Relaxed structures: Y3TaPd12

One point defect at a time was put into Y3TaPd12: Pd vacancy (site 3 of 5); Y-on-Pd antisite (site 4 of 5). The perfect cell has 32 atoms. Its lattice was held, and the atoms relaxed.

A neutral Pd vacancy (site 3 of 5) in Y3TaPd12 (P4/mmm), 32-atom cell, relaxed in r2SCAN (doubtful: the cell, or its vacuum, may be too small for this result):
{"group": "I4mm", "cell": {"a": 5.729, "c": 32.422}, "sites": [["Pd", "2a", 0, 0, 0.001], ["Pd", "2a", 0, 0, 0.2493], ["Pd", "2a", 0, 0, 0.3711], ["Pd", "2a", 0, 0, 0.4998], ["Pd", "2a", 0, 0, 0.629], ["Pd", "2a", 0, 0, 0.7505], ["Pd", "2a", 0, 0, 0.871], ["Pd", "8c", 0.2489, 0.2489, 0.6932], ["Pd", "8c", 0.2494, 0.2494, 0.3066], ["Pd", "8c", 0.2499, 0.2499, 0.9361], ["Pd", "8c", 0.25, 0.25, 0.5643], ["Ta", "4b", 0, 0.5, 0.2498], ["Y", "4b", 0, 0.5, 0.1256], ["Y", "4b", 0, 0.5, 0.3743], ["Y", "4b", 0, 0.5, 0.4998]]}

A neutral Pd vacancy (site 3 of 5) in Y3TaPd12 (P4/mmm), 32-atom cell, relaxed in PBEsol (doubtful: the cell, or its vacuum, may be too small for this result):
{"group": "I4mm", "cell": {"a": 5.68, "c": 32.18}, "sites": [["Pd", "2a", 0, 0, 0.0009], ["Pd", "2a", 0, 0, 0.2493], ["Pd", "2a", 0, 0, 0.3713], ["Pd", "2a", 0, 0, 0.4998], ["Pd", "2a", 0, 0, 0.6288], ["Pd", "2a", 0, 0, 0.7505], ["Pd", "2a", 0, 0, 0.8713], ["Pd", "8c", 0.2489, 0.2489, 0.6928], ["Pd", "8c", 0.2494, 0.2494, 0.307], ["Pd", "8c", 0.2498, 0.2498, 0.9361], ["Pd", "8c", 0.2499, 0.2499, 0.5641], ["Ta", "4b", 0, 0.5, 0.2499], ["Y", "4b", 0, 0.5, 0.1255], ["Y", "4b", 0, 0.5, 0.3745], ["Y", "4b", 0, 0.5, 0.4998]]}

A neutral Y-on-Pd antisite (site 4 of 5) in Y3TaPd12 (P4/mmm), 32-atom cell, relaxed in r2SCAN (doubtful: the cell, or its vacuum, may be too small for this result):
32
Lattice="-4.0513 4.0513 0 -4.0513 -4.0513 0 0 -4.0513 16.2108" pbc="T T T"
Y -4.051 -2.026 2.058
Pd -6.077 0 2.072
Pd -2.026 0 2.072
Pd -4.051 2.026 2.053
Y -4.051 -4.269 4.284
Pd -5.945 -2.026 4.274
Pd -2.158 -2.026 4.274
Y -4.051 0.218 4.284
Pd -4.051 -2.026 6.278
Pd -6.077 0 6.334
Pd -2.026 0 6.334
Pd -4.051 2.026 6.421
Ta -4.051 -3.972 8.176
Pd -6.024 -2.026 8.15
Pd -2.078 -2.026 8.15
Ta -4.051 -0.079 8.176
Pd -4.051 -6.077 9.906
Pd -6.077 -4.051 9.959
Pd -2.026 -4.051 9.959
Pd -4.051 -2.026 10.012
Pd -6.072 -2.026 12.001
Pd -2.031 -2.026 12.001
Y -4.051 -4.104 12.076
Y -4.051 0.053 12.076
Pd -4.051 -2.026 13.984
Pd -4.051 -6.077 14.1
Pd -6.077 -4.051 14.056
Pd -2.026 -4.051 14.056
Y -4.051 -3.864 15.994
Y -4.051 -0.188 15.994
Pd -5.964 -6.077 16.116
Pd -2.139 -6.077 16.116

A neutral Y-on-Pd antisite (site 4 of 5) in Y3TaPd12 (P4/mmm), 32-atom cell, relaxed in PBEsol (doubtful: the cell, or its vacuum, may be too small for this result):
32
Lattice="-4.0162 4.0162 0 -4.0162 -4.0162 0 0 -4.0162 16.0898" pbc="T T T"
Y -4.016 -2.008 2.034
Pd -4.016 2.008 2.038
Pd -6.024 0 2.053
Pd -2.008 0 2.053
Y -4.016 -4.214 4.235
Pd -5.91 -2.008 4.229
Pd -2.123 -2.008 4.229
Y -4.016 0.198 4.235
Pd -4.016 -2.008 6.224
Pd -6.024 0 6.269
Pd -2.008 0 6.269
Pd -4.016 2.008 6.338
Ta -4.016 -3.956 8.111
Pd -5.986 -2.008 8.087
Pd -2.046 -2.008 8.087
Ta -4.016 -0.06 8.111
Pd -4.016 -6.024 9.859
Pd -6.024 -4.016 9.897
Pd -2.008 -4.016 9.897
Pd -4.016 -2.008 9.936
Pd -6.021 -2.008 11.922
Pd -2.011 -2.008 11.922
Y -4.016 -4.06 11.996
Y -4.016 0.044 11.996
Pd -4.016 -2.008 13.895
Pd -4.016 -6.024 14.002
Pd -6.024 -4.016 13.961
Pd -2.008 -4.016 13.961
Y -4.016 -3.84 15.884
Y -4.016 -0.176 15.884
Pd -5.926 -6.024 16
Pd -2.107 -6.024 16
